Tetragonal Co2InS2 from first principles

This crystal was modelled from Fe2TlS2 (I4/mmm) by replacing Tl by In, then replacing Fe by Co.

The geometry is from PBEsol (Quantum ESPRESSO, 50 Ry cutoff) under symmetry constraints. Single-point runs followed with r2SCAN (GPAW). Values from the machine-learned potential SevenNet-0 and MS-PBEl (VASP) follow a separate relaxation.

Computing times, on virtual CPUs of a shared Intel Xeon server
Method | k-points | One run
PBEsol (Quantum ESPRESSO) | 10×10×10 | 3.5 min on 8 CPUs
r2SCAN (GPAW) | 10×10×10 | not given
MS-PBEl (VASP) | 10×10×10 | not given
SevenNet-0 | n/a | under 1 s on 1 CPU
PBEsol+DMFT (w2dynamics) | 10×10×10 | not given
One run is the wall time to compute the 5-atom cell from scratch, at fixed geometry with those k-points, plus any analysis of its bands, orbitals and charges, which differs between methods. DMFT's k-points and times are for primitive cells, which can have fewer atoms, and one run covers its bands and all the iterations of its loop.

The formation energy's elemental references include the S8 molecule. MS-PBEl is a meta-GGA “made simple”, meant for molecules on metals. The density of states is a broadened average over interpolated bands, and can be 20% or more from the value at the Fermi level itself. The spins were started parallel, and another order may lie lower.

data_Co2InS2
_symmetry_space_group_name_H-M 'I4/mmm'
_symmetry_Int_Tables_number 139
_cell_length_a 3.626
_cell_length_b 3.626
_cell_length_c 12.536
_cell_angle_alpha 90
_cell_angle_beta 90
_cell_angle_gamma 90
loop_
_atom_site_label
_atom_site_fract_x
_atom_site_fract_y
_atom_site_fract_z
S1 0 0 0.346
Co1 0 0.5 0.25
In1 0 0 0

At 0 K, SevenNet-0 finds a vibration that is very soft or unstable.

Formation energy (eV/atom): PBEsol gives −0.356, SevenNet-0 gives −0.322
Spin moment per atom (μB): PBEsol gives 0.32, r2SCAN gives 0.37, MS-PBEl gives 0.34
Volume per atom (Å³): PBEsol gives 16.48, SevenNet-0 gives 17.86, MS-PBEl gives 17.43
Bulk modulus (GPa): SevenNet-0 gives 44
Density of states within 0.4 eV of E_F (states/eV per atom): PBEsol gives 0.75, r2SCAN gives 0.59, MS-PBEl gives 0.65

It has no band gap in PBEsol, and the states at the Fermi level are mainly Co d. Dynamical mean-field theory (PBEsol+DMFT in w2dynamics; U = 7.3 eV and J = 0.88 eV on Co d; a static U of 3 eV on S p) describes the paramagnet at 600 K. Such results depend on U and J, and some true Mott insulators stay metals. The paramagnet is a Fermi liquid. It has a mass enhancement of 1.6 and no large unscreened d moment.